Orthorhombic Ba10InAl10Bi from first principles

The starting structure is that of Ba5Ga5Sn (P-6m2), with Sn replaced by equal parts of In and Bi and Ga replaced by Al in one ordered arrangement.

Method
Structure relaxed by r2SCAN in our DFT code. Also run on that structure: PBE (VASP). Relaxed separately: PBEsol (our DFT code) and the machine-learned potential MACE-MPA-0.

Computing times, on virtual CPUs of a shared Intel Xeon (Granite Rapids) server
Method | k-points | One run
r2SCAN (our DFT code) | 6×3×3 | 2.2 min on 2 CPUs
r2SCAN (VASP) | 6×3×3 | not given
PBEsol (our DFT code) | 6×3×3 | 1.8 min on 1 CPU
PBE (VASP) | 6×3×3 | not given
r2SCAN+rVV10 (our DFT code) | 6×3×3 | 83 s on 6 CPUs
MACE-MPA-0 | n/a | under 1 s on 1 CPU
One run is the wall time to compute the 22-atom cell from scratch, at fixed geometry with those k-points, plus any analysis of its bands, orbitals and charges, which differs between methods.

The density of states is a broadened average over interpolated bands, and can be 20% or more from the value at the Fermi level itself. The k-mesh alone can make changes of about 3% in the density of states, so its trend here is hardly resolved.

Structure
The crystal is orthorhombic, Pmm2 (No. 25), with a = 6.074 Å, b = 11.282 Å, c = 10.548 Å. Its sites are Al 2f (0.266, 1/2, 0.7542), 1d (1/2, 1/2, 0.9878), 2g (0, 0.3242, 2/3), 2f (0.233, 1/2, 0.2579), 1b (0, 1/2, 0.4899), 2h (1/2, 0.3264, 0.1669); In 1a (0, 0, 0.9986); Ba 2g (0, 0.3307, 0.9993), 2h (1/2, 0.2061, 0.8374), 1a (0, 0, 0.6687), 2h (1/2, 0.3276, 0.5010), 2g (0, 0.2076, 0.3304), 1c (1/2, 0, 0.1626); Bi 1c (1/2, 0, 0.4981).

Properties
Property | Method and value
Formation energy (eV/atom) | r2SCAN gives −0.443, PBEsol gives −0.381, MACE-MPA-0 gives −0.344
Bulk modulus (GPa) | MACE-MPA-0 gives 30
Density of states within 0.4 eV of E_F (states/eV per atom) | r2SCAN gives 0.45, PBEsol gives 0.53, PBE gives 0.53

Stability
At 0 K, MACE-MPA-0 finds no imaginary vibration in a supercell of 44 atoms.